HfZr3Zn2N2 (Cm)

This crystal was derived from Hf2ZnN (R-3m) by replacing 75% of the Hf by Zr in an ordered pattern.

The DFT code relaxed the cell in r2SCAN, with the DFT code's soft PAW datasets, plane waves to 500 eV, Gaussian smearing of 0.1 eV. A copy was also relaxed with the hybrid HSE06 and PBEsol.

Computing times, on virtual CPUs of a shared AMD EPYC server
Method | k-points | One run
r2SCAN | 11×7×11 | 4.9 min on 1 CPU
PBEsol | 11×7×11 | 3 min on 1 CPU
r2SCAN+SOC | 11×7×11 | 3.3 min on 4 CPUs
HSE06 | 9×6×9 | 2 min on 8 CPUs
One run is the wall time to compute the 8-atom cell from scratch, at fixed geometry with those k-points, plus any analysis of its bands, orbitals and charges, which differs between methods.

HSE06 tends to make a metal's bands too wide and its moments too large, so a GGA is often nearer to measurement. The density of states is a broadened average over interpolated bands, and can be 20% or more from the value at the Fermi level itself.

Formation energy (eV/atom): r2SCAN gives −1.081, HSE06 gives −1.041, PBEsol gives −1.069
Volume per atom (Å³): r2SCAN gives 15.85, HSE06 gives 15.99, PBEsol gives 15.54
Bulk modulus (GPa): PBEsol gives 136
Density of states within 0.4 eV of E_F (states/eV per atom): r2SCAN gives 0.41, HSE06 gives 0.35, PBEsol gives 0.47
Shear modulus (GPa): PBEsol gives 53

It has no band gap in r2SCAN. It has none in HSE06 either. The machine-learned potential PET-OMat-S disagrees on the shear modulus, giving 74 GPa.

At 0 K, r2SCAN finds no imaginary vibration at the zone centre. Its r2SCAN energy of mixing from Hf2ZnN and Zr2ZnN in the R-3m structure is −6 meV/atom.

{"space_group": "Cm (No. 8)", "abc_angstrom": [13.825, 3.28, 5.631], "angles": [90, 96.65, 90], "sites": [["N", "2a", 0.2494, 0, 0.7451], ["N", "2a", 0.7481, 0, 0.2541], ["Zn", "2a", 0.9983, 0, 0.0396], ["Zn", "2a", 0.5035, 0, 0.4617], ["Zr", "2a", 0.3358, 0, 0.1037], ["Zr", "2a", 0.8477, 0, 0.6118], ["Zr", "2a", 0.6527, 0, 0.8886], ["Hf", "2a", 0.1645, 0, 0.3954]]}